Relaxed structures: CaCN2

In CaCN2, a fraction x of the Ca atoms was replaced by Ba. Every composition used one cell of 12 atoms with 3 of these sites, and the atoms and the lattice relaxed.

BaCa2C3N6 (C2/m), relaxed in LDA (GPAW):
{"group": "C2/m", "cell": {"a": 6.557, "b": 11.35, "c": 5.422, "beta": 114.31}, "sites": [["Ba", "2a", 0, 0, 0], ["C", "2d", 0, 0.5, 0.5], ["C", "4h", 0, 0.186, 0.5], ["Ca", "4g", 0, 0.334, 0], ["N", "4i", 0.0408, 0.5, 0.7424], ["N", "8j", 0.0993, 0.1855, 0.7477]]}

Ba2CaC3N6 (C2/m), relaxed in LDA (GPAW):
{"group": "C2/m", "cell": {"a": 6.937, "b": 11.982, "c": 5.619, "beta": 118.44}, "sites": [["Ba", "4g", 0, 0.3324, 0], ["C", "2d", 0, 0.5, 0.5], ["C", "4h", 0, 0.1482, 0.5], ["Ca", "2a", 0, 0, 0], ["N", "4i", 0.1021, 0.5, 0.7486], ["N", "8j", 0.0473, 0.149, 0.7405]]}

BaCN2 (C2/m), relaxed in LDA (GPAW):
{"group": "C2/m", "cell": {"a": 7.285, "b": 4.206, "c": 5.614, "beta": 115.62}, "sites": [["Ba", "2a", 0, 0, 0], ["C", "2d", 0, 0.5, 0.5], ["N", "4i", 0.0811, 0.5, 0.7432]]}
